Fe2Co4AlGaC2 (I4/mmm)

Fe2Co4AlGaC2 was modelled from FeCo2AlC (P4/mmm) by replacing 50% of the Al by Ga in an ordered pattern.

The geometry is from r2SCAN (our DFT code, 500 eV cutoff) under symmetry constraints. Values from the hybrid HSE06 (our DFT code) and PBEsol (our DFT code) follow a separate relaxation.

Computing times, on virtual CPUs of a shared AMD EPYC server
Method | k-points | One run
r2SCAN (our DFT code) | 9×9×9 | 2.7 min on 1 CPU
PBEsol (our DFT code) | 9×9×9 | 1.7 min on 1 CPU
r2SCAN+rVV10 (our DFT code) | 9×9×9 | 85 s on 1 CPU
mBEEF (VASP) | 9×9×9 | not given
HSE06 (our DFT code) | 9×9×9 | 2 min on 16 CPUs
PBEsol+DMFT (w2dynamics) | 10×10×10 | not given
One run is the wall time to compute the 10-atom cell from scratch, at fixed geometry with those k-points, plus any analysis of its bands, orbitals and charges, which differs between methods. DMFT's k-points and times are for primitive cells, which can have fewer atoms, and one run covers its bands and all the iterations of its loop.

r2SCAN tends to overstate a metal's moments. The formation energy's elemental references include diamond-cubic C. HSE06 tends to make a metal's bands too wide and its moments too large, so a GGA is often nearer to measurement. The density of states is a broadened average over interpolated bands, and can be 20% or more from the value at the Fermi level itself. The spins were started parallel, and another order may lie lower.

The crystal is tetragonal (I4/mmm). Its primitive cell in extended XYZ format, in Å:
10
Lattice="-3.7606 0 -3.7606 3.7606 0 -3.7606 0 -3.7331 3.7606" pbc="T T T"
C 0 -1.867 0
C 0 -1.867 -3.761
Ga 1.88 0 -1.88
Al -1.88 0 -1.88
Fe 0 0 0
Fe 0 0 -3.761
Co -1.88 -1.867 0
Co 1.88 -1.867 0
Co 0 -1.867 1.88
Co 0 -1.867 -1.88

Formation energy (eV/atom): r2SCAN gives −0.029, PBEsol gives −0.221
Spin moment per atom (μB): r2SCAN gives 0.79, HSE06 gives 1.19, PBEsol gives 0.19
Volume per atom (Å³): r2SCAN gives 10.56, PBEsol gives 10.02
Bulk modulus (GPa): PBEsol gives 255
Density of states within 0.4 eV of E_F (states/eV per atom): r2SCAN gives 0.57, HSE06 gives 0.20, PBEsol gives 0.85

It has no band gap in r2SCAN, and the states at the Fermi level are mainly Co d and Fe d. It has none in HSE06 either. Dynamical mean-field theory (PBEsol+DMFT in w2dynamics; U = 7.3 eV and J = 0.88 eV on Co d; U = 6.6 eV and J = 0.82 eV on Fe d) describes the paramagnet at 600 K. Such results depend on U and J. The paramagnet is a Fermi liquid. It has a mass enhancement of 1.9 and no large unscreened d moment.

At 0 K, r2SCAN finds no imaginary vibration at the zone centre, though the machine-learned potential MACE-MPA-0 finds it unstable, with imaginary vibration at the zone centre (down to 29i cm⁻¹).